Relaxed structures: HfCo2Al

In HfCo2Al, a fraction x of the Al atoms was replaced by In. Every composition used one cell of 12 atoms with 3 of these sites, and the atoms and the lattice relaxed.

HfCo2Al (I4/mmm), spin-polarized, relaxed in r2SCAN:
{"group": "I4/mmm", "cell": {"a": 4.245, "c": 5.997}, "sites": [["Al", "2b", 0, 0, 0.5], ["Co", "4d", 0, 0.5, 0.25], ["Hf", "2a", 0, 0, 0]]}

HfCo2Al (I4/mmm), spin-polarized, relaxed in PBEsol:
{"group": "I4/mmm", "cell": {"a": 4.218, "c": 5.961}, "sites": [["Al", "2b", 0, 0, 0.5], ["Co", "4d", 0, 0.5, 0.25], ["Hf", "2a", 0, 0, 0]]}

HfCo2Al (started in I4/mmm), spin-polarized, relaxed in HSE06 (doubtful):
{"group": "Immm", "cell": {"a": 4.362, "b": 4.364, "c": 6.181}, "sites": [["Al", "2c", 0, 0, 0.5], ["Co", "4j", 0, 0.5, 0.2498], ["Hf", "2a", 0, 0, 0]]}

HfCo2Al (I4/mmm), spin-polarized, relaxed in HSEsol:
{"group": "I4/mmm", "cell": {"a": 4.227, "c": 5.976}, "sites": [["Al", "2b", 0, 0, 0.5], ["Co", "4d", 0, 0.5, 0.25], ["Hf", "2a", 0, 0, 0]]}

Hf3Co6Al2In (Immm), spin-polarized, relaxed in PBEsol:
{"group": "Immm", "cell": {"a": 4.261, "b": 6.037, "c": 12.784}, "sites": [["Al", "4j", 0, 0.5, 0.3327], ["Co", "4h", 0, 0.2639, 0.5], ["Co", "8l", 0, 0.2437, 0.1711], ["Hf", "2a", 0, 0, 0], ["Hf", "4i", 0, 0, 0.3333], ["In", "2d", 0, 0.5, 0]]}

Hf3Co6Al2In (Immm), spin-polarized, relaxed in HSE06 (doubtful):
{"group": "Immm", "cell": {"a": 4.412, "b": 6.262, "c": 13.253}, "sites": [["Al", "4j", 0, 0.5, 0.3315], ["Co", "4h", 0, 0.2615, 0.5], ["Co", "8l", 0, 0.2447, 0.17], ["Hf", "2a", 0, 0, 0], ["Hf", "4i", 0, 0, 0.3299], ["In", "2d", 0, 0.5, 0]]}

Hf3Co6Al2In (Immm), spin-polarized, relaxed in HSEsol (doubtful):
{"group": "Immm", "cell": {"a": 4.346, "b": 6.175, "c": 13.072}, "sites": [["Al", "4j", 0, 0.5, 0.331], ["Co", "4h", 0, 0.2614, 0.5], ["Co", "8l", 0, 0.2442, 0.1701], ["Hf", "2a", 0, 0, 0], ["Hf", "4i", 0, 0, 0.3293], ["In", "2d", 0, 0.5, 0]]}

Hf3Co6AlIn2 (Immm), spin-polarized, relaxed in PBEsol:
{"group": "Immm", "cell": {"a": 4.305, "b": 6.102, "c": 12.924}, "sites": [["Al", "2b", 0, 0.5, 0.5], ["Co", "4g", 0, 0.2359, 0], ["Co", "8l", 0, 0.2583, 0.3392], ["Hf", "2c", 0, 0, 0.5], ["Hf", "4i", 0, 0, 0.1666], ["In", "4j", 0, 0.5, 0.1662]]}

Hf3Co6AlIn2 (Immm), spin-polarized, relaxed in HSEsol (doubtful):
{"group": "Immm", "cell": {"a": 4.4, "b": 6.247, "c": 13.216}, "sites": [["Al", "2b", 0, 0.5, 0.5], ["Co", "4g", 0, 0.2392, 0], ["Co", "8l", 0, 0.2559, 0.3382], ["Hf", "2c", 0, 0, 0.5], ["Hf", "4i", 0, 0, 0.1618], ["In", "4j", 0, 0.5, 0.166]]}

HfCo2In (Immm), spin-polarized, relaxed in r2SCAN:
{"group": "Immm", "cell": {"a": 4.392, "b": 4.393, "c": 6.211}, "sites": [["Co", "4j", 0, 0.5, 0.2499], ["Hf", "2a", 0, 0, 0], ["In", "2c", 0, 0, 0.5]]}

HfCo2In (started in Immm), spin-polarized, relaxed in PBEsol:
{"group": "I4/mmm", "cell": {"a": 4.355, "c": 6.152}, "sites": [["Co", "4d", 0, 0.5, 0.25], ["Hf", "2a", 0, 0, 0], ["In", "2b", 0, 0, 0.5]]}
